Crystal record: In2MnSn2S6 (C2/m)

This crystal was modelled from In2MnZr2S6 (C2/m) by replacing Zr by Sn.

We optimised the atoms and lattice with plane-wave PBEsol in VASP, keeping the symmetry. We then ran r2SCAN (VASP) on the result. For comparison we relaxed it with the machine-learned potential MACE-MPA-0.

Computing times, on virtual CPUs of a shared Intel Xeon server
Method | k-points | One run
PBEsol (VASP) | 6×6×5 | not given
r2SCAN (VASP) | 6×6×5 | not given
HSE06 (VASP) | 4×4×3 | not given
MACE-MPA-0 | n/a | under 1 s on 1 CPU
PBEsol+DMFT (w2dynamics) | 6×6×6 | 17 min on 8 CPUs
One run is the wall time to compute the 11-atom cell from scratch, at fixed geometry with those k-points, plus any analysis of its bands, orbitals and charges, which differs between methods. DMFT's k-points and times are for primitive cells, which can have fewer atoms, and one run covers its bands and all the iterations of its loop.

The cell's proportions changed by 29% as it relaxed. The formation energy's elemental references include antiferromagnetic fcc Mn and the S8 molecule. The density of states is a broadened average over interpolated bands, and can be 20% or more from the value at the Fermi level itself. The spins were started parallel, and another order may lie lower.

The crystal is monoclinic (C2/m). Its primitive cell in fractional coordinates:
a, b, c = 6.663, 6.663, 6.545 Å; α, β, γ = 99.72°, 99.72°, 117.98°
S 0.1973 0.1973 0.7569
S 0.8027 0.8027 0.2431
S 0.0718 0.4015 0.2515
S 0.9282 0.5985 0.7485
S 0.5985 0.9282 0.7485
S 0.4015 0.0718 0.2515
Mn 0 0 0
Sn 0.6661 0.3339 0
Sn 0.3339 0.6661 0
In 0.8292 0.1708 0.5
In 0.1708 0.8292 0.5

Formation energy (eV/atom): PBEsol gives −0.477, MACE-MPA-0 gives −0.469
Spin moment per atom (μB): PBEsol gives 0.43, r2SCAN gives 0.45
Volume per atom (Å³): PBEsol gives 22.04, MACE-MPA-0 gives 23.63
Bulk modulus (GPa): MACE-MPA-0 gives 43
Density of states within 0.4 eV of E_F (states/eV per atom): PBEsol gives 0.26, r2SCAN gives 0.16

It has no band gap in PBEsol, and the states at the Fermi level are mainly S p and Mn d. Local-orbital PBEsol in the program SIESTA disagrees on the formation energy, giving −0.603 eV/atom. Dynamical mean-field theory (PBEsol+DMFT in w2dynamics; U = 6 eV and J = 0.76 eV on Mn d; a static U of 3 eV on S p) describes the paramagnet at 600 K. Such results depend on U and J, and a gap is typically 0.6 eV off. The paramagnet is an insulator, whose states are 4% Mn d just below the gap and 7% just above. It has a gap of about 0.3 eV and unscreened d moments of up to 4.7 μB.

At 0 K, MACE-MPA-0 finds it unstable, with imaginary vibration at the zone centre (down to 61i cm⁻¹).